Relaxed structures: AuAg2

Films of AuAg2 with (0001) faces were cut to different thicknesses. Each has the bulk's composition, and bare surfaces. Indices refer to the conventional cell of the ordered crystal (P-3m1). On the cubic axes of the simpler crystal in which Ag and Au aren't told apart, (0001) is of the type {111}. The in-plane lattice was held at the bulk's, and all atoms relaxed.

AuAg2 (P-3m1), relaxed in PBE (VASP):
{"group": "P-3m1", "cell": {"a": 2.938, "c": 7.16}, "sites": [["Ag", "2d", "1/3", "2/3", 0.6649], ["Au", "1a", 0, 0, 0]]}

The (0001) surface of AuAg2 (P-3m1), 7.2 Å film, relaxed in PBE (VASP):
3
Lattice="2.9375 0 0 -1.4688 2.544 0 0 0 17.8551" pbc="T T F"
Ag 0 1.696 6.539
Au 0 0 8.928
Ag 1.469 0.848 11.316

The (0001) surface of AuAg2 (P-3m1), 14.5 Å film, relaxed in PBE (VASP):
6
Lattice="2.9375 0 0 -1.4688 2.544 0 0 0 25.0963" pbc="T T F"
Ag 0 1.696 6.589
Au 0 0 8.987
Ag 1.469 0.848 11.373
Ag 0 1.696 13.723
Au 0 0 16.109
Ag 1.469 0.848 18.507

The (0001) surface of AuAg2 (P-3m1), 21.7 Å film, relaxed in PBE (VASP):
9
Lattice="2.9375 0 0 -1.4688 2.544 0 0 0 32.3375" pbc="T T F"
Ag 0 1.696 6.636
Au 0 0 9.034
Ag 1.469 0.848 11.417
Ag 0 1.696 13.772
Au 0 0 16.169
Ag 1.469 0.848 18.565
Ag 0 1.696 20.92
Au 0 0 23.303
Ag 1.469 0.848 25.701
